Mg5ZnTe2SSe3 (P1)

Mg5ZnTe2SSe3 was built from Cd5ZnS3Se3 (R3; itself made from CdS by substitution) by replacing Cd by Mg, then replacing 66.7% of the S by Te in an ordered pattern.

r2SCAN: meta-GGA DFT (our DFT code), gave the structure
HSE06: hybrid DFT (VASP), at the r2SCAN geometry
PBEsol: plane-wave DFT (our DFT code), relaxed for itself

Computing times, on virtual CPUs of a shared AMD EPYC server
Method | k-points | One run
r2SCAN (our DFT code) | 4×4×4 | 2.6 min on 1 CPU
PBEsol (our DFT code) | 4×4×4 | 1.7 min on 1 CPU
OFR2 (VASP) | 4×4×4 | not given
GLLB-SC (GPAW) | 4×4×4 | not given
PBE0 (VASP) | 2×2×2 | not given
HSE06 (VASP) | 2×2×2 | not given
One run is the wall time to compute the 12-atom cell from scratch, at fixed geometry with those k-points, plus any analysis of its bands, orbitals and charges, which differs between methods.

Spin-orbit coupling is left out of the properties listed below, though the crystal holds Te. The formation energy's elemental references include the S8 molecule.

data_Mg5ZnTe2SSe3
_symmetry_space_group_name_H-M 'P1'
_symmetry_Int_Tables_number 1
_cell_length_a 7.356
_cell_length_b 7.405
_cell_length_c 8.087
_cell_angle_alpha 63
_cell_angle_beta 63.39
_cell_angle_gamma 60.29
loop_
_atom_site_label
_atom_site_fract_x
_atom_site_fract_y
_atom_site_fract_z
Te1 0.6282 0.2959 0.1354
Te2 0.3111 0.9525 0.104
S1 0.9499 0.6277 0.1207
Zn1 0.6994 0.6595 0.9921
Se1 0.1184 0.1307 0.6143
Se2 0.7976 0.7805 0.6316
Se3 0.4584 0.468 0.6252
Mg1 0.4889 0.1541 0.5412
Mg2 0.9946 0.9799 0.9858
Mg3 0.1645 0.83 0.5049
Mg4 0.8338 0.5081 0.4864
Mg5 0.3094 0.3669 0.9964

Band gap (eV): r2SCAN gives 2.89, HSE06 gives 3.17, PBEsol gives 2.18
Formation energy (eV/atom): r2SCAN gives −1.248, PBEsol gives −1.020
Volume per atom (Å³): r2SCAN gives 27.20, PBEsol gives 26.88
Mean static permittivity: r2SCAN gives 7.6, PBEsol gives 8.4

GLLB-SC in the program GPAW disagrees on the band gap, giving 4.19 eV.

At 0 K, r2SCAN finds no imaginary vibration at the zone centre.